Relaxed structures: Pb4SnSe3Te2

Films of Pb4SnSe3Te2 with (11-20) faces were cut to different thicknesses. Each has the bulk's composition, and bare surfaces. The in-plane lattice was held at the bulk's, and all atoms relaxed.

The (11-20) surface of Pb4SnSe3Te2 (R3m), 4.5 Å film, relaxed in PBE:
20
Lattice="18.4855 -0.0001 0 -1.0814 7.6683 0 0 0 15.2355" pbc="T T F"
Te 9.352 0.008 6.334
Te 4.739 4.553 6.343
Pb 14.796 0.78 6.643
Sn 17.891 3.871 6.659
Se 1.413 1.524 6.756
Se 12.682 3.062 6.758
Pb 10.514 5.28 6.779
Se 15.862 6.19 6.806
Pb 2.506 6.957 6.76
Pb 7.05 2.281 6.933
Pb 6.509 6.115 8.303
Se 16.403 2.356 8.43
Pb 11.054 1.446 8.457
Pb 3.047 3.123 8.476
Se 0.873 5.358 8.479
Se 12.141 6.897 8.478
Sn 18.432 0.037 8.576
Pb 14.255 4.614 8.593
Te 5.279 0.719 8.892
Te 8.811 3.842 8.902

The (11-20) surface of Pb4SnSe3Te2 (R3m), 6.7 Å film, relaxed in PBE:
30
Lattice="18.4855 -0.0001 0 -1.0814 7.6683 0 0 0 17.471" pbc="T T F"
Te 8.396 7.542 6.426
Te 4.92 4.524 6.452
Pb 6.832 2.385 6.559
Se 12.789 2.905 6.631
Pb 2.27 7.024 6.573
Pb 14.659 1.012 6.698
Se 1.569 1.343 6.706
Sn 17.715 4.107 6.705
Pb 10.412 5.513 6.676
Se 15.986 5.98 6.666
Sn -0.005 0.029 8.736
Te 5.316 0.639 8.736
Pb 11.083 1.482 8.736
Se 16.454 2.351 8.736
Pb 3.097 3.05 8.736
Te 8.778 3.702 8.736
Pb 14.217 4.582 8.736
Se 0.964 5.363 8.736
Pb 6.585 6.094 8.736
Se 12.174 6.893 8.736
Pb 14.659 1.012 10.773
Se 1.569 1.343 10.765
Se 12.789 2.905 10.84
Sn 17.715 4.107 10.766
Pb 10.412 5.513 10.795
Se 15.986 5.98 10.805
Pb 6.832 2.385 10.912
Pb 2.27 7.024 10.898
Te 4.92 4.524 11.019
Te 8.396 7.542 11.045

The (11-20) surface of Pb4SnSe3Te2 (R3m), 8.9 Å film, relaxed in PBE:
40
Lattice="18.4855 -0.0001 0 -1.0814 7.6683 0 0 0 19.7065" pbc="T T F"
Te 4.782 4.517 6.201
Te 8.339 7.627 6.208
Pb 14.701 0.865 6.635
Se 1.448 1.428 6.603
Pb 7.008 2.314 6.632
Se 12.736 3.043 6.596
Pb 2.413 6.989 6.645
Sn 17.793 4.013 6.712
Pb 10.514 5.365 6.672
Se 15.9 6.116 6.704
Pb 6.501 6.11 8.219
Pb 11.034 1.482 8.366
Pb 3.048 3.106 8.355
Sn 18.435 0.064 8.486
Se 16.403 2.294 8.47
Pb 14.219 4.613 8.548
Se 0.963 5.358 8.53
Se 12.139 6.87 8.523
Te 5.362 0.736 8.681
Te 8.789 3.774 8.682
Te 4.822 4.57 11.026
Te 8.248 7.608 11.025
Pb 14.759 0.778 11.159
Se 1.503 1.524 11.177
Se 12.679 3.036 11.183
Sn 17.894 3.898 11.221
Se 15.863 6.128 11.236
Pb 10.493 5.316 11.34
Pb 2.507 6.94 11.351
Pb 7.042 2.276 11.487
Sn 18.333 0.179 12.995
Pb 11.055 1.531 13.035
Se 16.441 2.281 13.002
Pb 2.954 3.155 13.062
Pb 14.16 4.699 13.071
Se 0.907 5.262 13.104
Pb 6.467 6.148 13.075
Se 12.195 6.877 13.111
Te 5.323 0.683 13.506
Te 8.879 3.792 13.498
